ZnSn2HgSe4 (P2/m)

ZnSn2HgSe4 was built from MgSn2HgSe4 (P2/m) by replacing Mg by Zn.

How was it computed?
The geometry is from PBEsol (VASP, 450 eV cutoff) under symmetry constraints. Single-point runs followed with the hybrid HSE06 (VASP). Values from the machine-learned potential PET-OMat-S follow a separate relaxation.

Computing times, on virtual CPUs of a shared Intel Xeon server
Method | k-points | One run
PBEsol (VASP) | 6×10×6 | 3.9 min on 2 CPUs
r2SCAN (VASP) | 6×10×6 | 4.6 min on 6 CPUs
HSE06 (VASP) | 6×8×6 | 48 min on 16 CPUs
PET-OMat-S | n/a | under 1 s on 1 CPU
One run is the wall time to compute the 8-atom cell from scratch, at fixed geometry with those k-points, plus any analysis of its bands, orbitals and charges, which differs between methods. HSE06 (VASP) takes its exact exchange from every second k-point along each axis.

A machine-learned potential finds that this structure, once disturbed, distorts and gains at least 83 meV per atom. HSE06 tends to make a metal's bands too wide and its moments too large, so a GGA is often nearer to measurement. The density of states is a broadened average over interpolated bands, and can be 20% or more from the value at the Fermi level itself.

Where are the atoms?
The crystal is monoclinic (P2/m). Its primitive cell in POSCAR format:
ZnSn2HgSe4
1.0
6.8831 0 0.0211
0 4.0504 0
-2.423 0 6.6732
Zn Se Sn Hg
1 4 2 1
Direct
0 0 0
0.2357 0 0.762
0.7643 0 0.238
0.2279 0.5 0.2267
0.7721 0.5 0.7733
0.5 0.5 0
0.5 0 0.5
0 0.5 0.5

What is known of its stability?
At 0 K, PET-OMat-S finds it unstable, with imaginary vibration at the zone centre (down to 63i cm⁻¹).

What does the calculation predict?
Property | Method and value
Formation energy (eV/atom) | PBEsol gives −0.332, PET-OMat-S gives −0.317
Volume per atom (Å³) | PBEsol gives 23.28, PET-OMat-S gives 24.76
Bulk modulus (GPa) | PET-OMat-S gives 53
Density of states at E_F (states/eV per atom) | PBEsol gives 0.28, HSE06 gives 0.18

It has no band gap in PBEsol. It has none in HSE06 either.